BaCaZn2Sn2 (P-3m1)

The starting structure is a calculated one from the Open Quantum Materials Database.

We optimised the atoms and lattice with plane-wave PBEsol in our DFT code, keeping the symmetry. We then ran the hybrid HSE06 (our DFT code) on the result. For comparison we relaxed it with the machine-learned potential PET-MAD-S 1.6.

Computing times, on virtual CPUs of a shared AMD EPYC server
Method | k-points | One run
PBEsol (our DFT code) | 9×9×4 | 25 s on 1 CPU
r2SCAN (GPAW) | 9×9×4 | not given
HSE06 (our DFT code) | 9×9×4 | 63 s on 6 CPUs
PET-MAD-S 1.6 | n/a | under 1 s on 1 CPU
One run is the wall time to compute the 6-atom cell from scratch, at fixed geometry with those k-points, plus any analysis of its bands, orbitals and charges, which differs between methods.

HSE06 tends to make a metal's bands too wide and its moments too large, so a GGA is often nearer to measurement. The density of states is a broadened average over interpolated bands, and can be 20% or more from the value at the Fermi level itself.

The crystal is trigonal, P-3m1 (No. 164), with a = 4.664 Å, c = 8.375 Å. Its sites are Ca 1b (0, 0, 1/2); Zn 2d (1/3, 2/3, 0.317); Sn 2d (2/3, 1/3, 0.277); Ba 1a (0, 0, 0).

Formation energy (eV/atom): PBEsol gives −0.550, PET-MAD-S 1.6 gives −0.632
Volume per atom (Å³): PBEsol gives 26.30, PET-MAD-S 1.6 gives 28.01
Bulk modulus (GPa): PBEsol gives 43, PET-MAD-S 1.6 gives 41
Density of states at E_F (states/eV per atom): PBEsol gives 0.22, HSE06 gives 0.13
Shear modulus (GPa): PBEsol gives 30, PET-MAD-S 1.6 gives 30
Debye temperature from elasticity (K): PBEsol gives 254, PET-MAD-S 1.6 gives 256
Highest phonon at Γ (cm⁻¹): PBEsol gives 194, PET-MAD-S 1.6 gives 183

It has no band gap in PBEsol. It has none in HSE06 either.

At 0 K, PBEsol finds no imaginary vibration at the zone centre.